Relaxed structures: Zr3Ga

In Zr3Ga, every Ga atom was replaced by Al, Sn or Pb. Each began in the structure of Zr3Ga, and the atoms and the lattice relaxed within its symmetry.

Zr3Ga (P63/mmc), relaxed in LDA (VASP):
{"group": "P6_3/mmc", "cell": {"a": 6.016, "c": 4.953}, "sites": [["Ga", "2d", "1/3", "2/3", 0.75], ["Zr", "6h", 0.1718, 0.3435, 0.25]]}

Zr3Ga (P63/mmc), relaxed in r2SCAN+rVV10 (our DFT code):
{"group": "P6_3/mmc", "cell": {"a": 6.127, "c": 5.029}, "sites": [["Ga", "2d", "1/3", "2/3", 0.75], ["Zr", "6h", 0.1721, 0.3442, 0.25]]}

Zr3Al (P63/mmc), relaxed in LDA (VASP):
{"group": "P6_3/mmc", "cell": {"a": 6.076, "c": 4.975}, "sites": [["Al", "2d", "1/3", "2/3", 0.75], ["Zr", "6h", 0.1717, 0.3434, 0.25]]}

Zr3Al (P63/mmc), relaxed in r2SCAN+rVV10 (our DFT code):
{"group": "P6_3/mmc", "cell": {"a": 6.185, "c": 5.048}, "sites": [["Al", "2d", "1/3", "2/3", 0.75], ["Zr", "6h", 0.1722, 0.3443, 0.25]]}

Zr3Pb (P63/mmc), unstable to distortion according to a learned potential, relaxed in LDA (VASP):
{"group": "P6_3/mmc", "cell": {"a": 6.215, "c": 5.153}, "sites": [["Pb", "2d", "1/3", "2/3", 0.75], ["Zr", "6h", 0.1658, 0.3315, 0.25]]}

Zr3Pb (P63/mmc), unstable to distortion according to a learned potential, relaxed in r2SCAN+rVV10 (our DFT code):
{"group": "P6_3/mmc", "cell": {"a": 6.331, "c": 5.211}, "sites": [["Pb", "2d", "1/3", "2/3", 0.75], ["Zr", "6h", 0.1664, 0.3328, 0.25]]}

Zr3Pb (P63/mmc), unstable to distortion according to a learned potential, relaxed in HSE06 (our DFT code):
{"group": "P6_3/mmc", "cell": {"a": 6.355, "c": 5.192}, "sites": [["Pb", "2d", "1/3", "2/3", 0.75], ["Zr", "6h", 0.1669, 0.3339, 0.25]]}

Zr3Pb (P63/mmc), held on the lattice of Zr3Ga, relaxed in r2SCAN (our DFT code):
{"group": "P6_3/mmc", "cell": {"a": 6.148, "c": 5.047}, "sites": [["Pb", "2d", "1/3", "2/3", 0.75], ["Zr", "6h", 0.1665, 0.333, 0.25]]}

Zr3Pb (P63/mmc), held on the lattice of Zr3Ga, relaxed in PBEsol (our DFT code):
{"group": "P6_3/mmc", "cell": {"a": 6.07, "c": 4.997}, "sites": [["Pb", "2d", "1/3", "2/3", 0.75], ["Zr", "6h", 0.1662, 0.3324, 0.25]]}

Zr3Pb (P63/mmc), held on the lattice of Zr3Ga, relaxed in LDA (VASP):
{"group": "P6_3/mmc", "cell": {"a": 6.016, "c": 4.953}, "sites": [["Pb", "2d", "1/3", "2/3", 0.75], ["Zr", "6h", 0.1662, 0.3324, 0.25]]}

Zr3Pb (P63/mmc), held on the lattice of Zr3Ga, relaxed in r2SCAN+rVV10 (our DFT code):
{"group": "P6_3/mmc", "cell": {"a": 6.126, "c": 5.03}, "sites": [["Pb", "2d", "1/3", "2/3", 0.75], ["Zr", "6h", 0.1666, 0.3331, 0.25]]}

Zr3Pb (P63/mmc), held on the lattice of Zr3Ga, relaxed in HSE06 (our DFT code):
{"group": "P6_3/mmc", "cell": {"a": 6.164, "c": 5.033}, "sites": [["Pb", "2d", "1/3", "2/3", 0.75], ["Zr", "6h", 0.1671, 0.3341, 0.25]]}
